Relaxed structures: NbTi3Si4

In NbTi3Si4, a fraction x of the Nb atoms was replaced by Ta. Every composition used one cell of 16 atoms with 2 of these sites, and the atoms and the lattice relaxed.

TaTi3Si4 (Pmmm), relaxed in PBE (GPAW):
{"group": "Pmmm", "cell": {"a": 3.589, "b": 4.431, "c": 7.57}, "sites": [["Si", "2r", 0, 0.5, 0.2544], ["Si", "2s", 0.5, 0, 0.2502], ["Ta", "1f", 0.5, 0.5, 0], ["Ti", "1a", 0, 0, 0], ["Ti", "1c", 0, 0, 0.5], ["Ti", "1h", 0.5, 0.5, 0.5]]}
